Ca2TiSnO6 (Amm2)

This crystal was modelled from Pb2TiSnO6 (Amm2; itself made from PbTiO3 by substitution) by replacing Pb by Ca.

Structure relaxed by PBE in the program VASP. Also run on that structure: the hybrid HSE06 (VASP) and LAK (VASP).

A machine-learned potential finds that this structure, once disturbed, distorts and gains at least 10 meV per atom.

Orthorhombic, Amm2 (No. 38), with a = 3.776 Å, b = 7.638 Å, c = 9.677 Å
O 2a (0, 0, 0.004), 4e (1/2, 0.243, 0.014), 2b (1/2, 0, 0.766), 2a (0, 0, 0.534), 2b (1/2, 0, 0.251)
Ti 2b (1/2, 0, 0.948)
Sn 2b (1/2, 0, 0.456)
Ca 4d (0, 0.234, 0.162)

Ca has 4 O at 2.35 to 2.38 Å; Ti has 5 O at 1.76 to 1.97 Å; Sn has 5 O at 1.98 to 2.04 Å.

Property | Method and value
Band gap (eV) | PBE gives 2.58, HSE06 gives 4.12, LAK gives 3.28
Formation energy (eV/atom) | PBE gives −2.612
Volume per atom (Å³) | PBE gives 13.95
Harmonic-mean electron mass (m_e) | LAK gives 0.645
Mean electronic permittivity | PBE gives 4.19
Highest TO phonon at Γ (cm⁻¹) | PBE gives 791

In PBE the gap is indirect; the valence edge is mainly O p; the conduction edge is mainly O p, Sn s and O s. PBE in the program ABINIT has no result, as it relaxes the parent to another structure. The machine-learned potential MACE-MPA-0 has no result, as it relaxes the parent to another structure.

At 0 K, PBE finds it unstable, with imaginary vibration at the zone centre (down to 36i cm⁻¹).

Computing times, on virtual CPUs of a shared server
Method | k-points | One run
PBE (VASP) | 6×4×4 | 2.5 min on 1 CPU
LAK (VASP) | 6×4×4 | 3.6 min on 2 CPUs
HSE06 (VASP) | 4×3×3 | 6.9 min on 6 CPUs
One run is the wall time to compute the 10-atom cell from scratch, at fixed geometry with those k-points, plus any analysis of its bands, orbitals and charges, which differs between methods.